Relaxed structures: Ge2Sb2O5

In Ge2Sb2O5, every Sb atom was replaced by As or Bi. Each began in the structure of Ge2Sb2O5, and the atoms and the lattice relaxed within its symmetry.

Ge2Sb2O5 (P-3m1), unstable to distortion according to a learned potential, relaxed in rev-vdW-DF2 (VASP):
{"group": "P-3m1", "cell": {"a": 3.464, "c": 12.779}, "sites": [["Ge", "2d", "1/3", "2/3", 0.8959], ["O", "1a", 0, 0, 0], ["O", "2d", "1/3", "2/3", 0.2034], ["O", "2d", "1/3", "2/3", 0.5978], ["Sb", "2c", 0, 0, 0.33]]}

Ge2Bi2O5 (P-3m1), unstable to distortion according to a learned potential, relaxed in rev-vdW-DF2 (VASP) (doubtful):
{"group": "P-3m1", "cell": {"a": 3.542, "c": 12.79}, "sites": [["Bi", "2c", 0, 0, 0.3292], ["Ge", "2d", "1/3", "2/3", 0.8985], ["O", "1a", 0, 0, 0], ["O", "2d", "1/3", "2/3", 0.1997], ["O", "2d", "1/3", "2/3", 0.5947]]}

Ge2As2O5 (P-3m1), held on the lattice of Ge2Sb2O5, relaxed in rev-vdW-DF2 (VASP):
{"group": "P-3m1", "cell": {"a": 3.464, "c": 12.78}, "sites": [["As", "2c", 0, 0, 0.3201], ["Ge", "2d", "1/3", "2/3", 0.8935], ["O", "1a", 0, 0, 0], ["O", "2d", "1/3", "2/3", 0.2032], ["O", "2d", "1/3", "2/3", 0.6242]]}
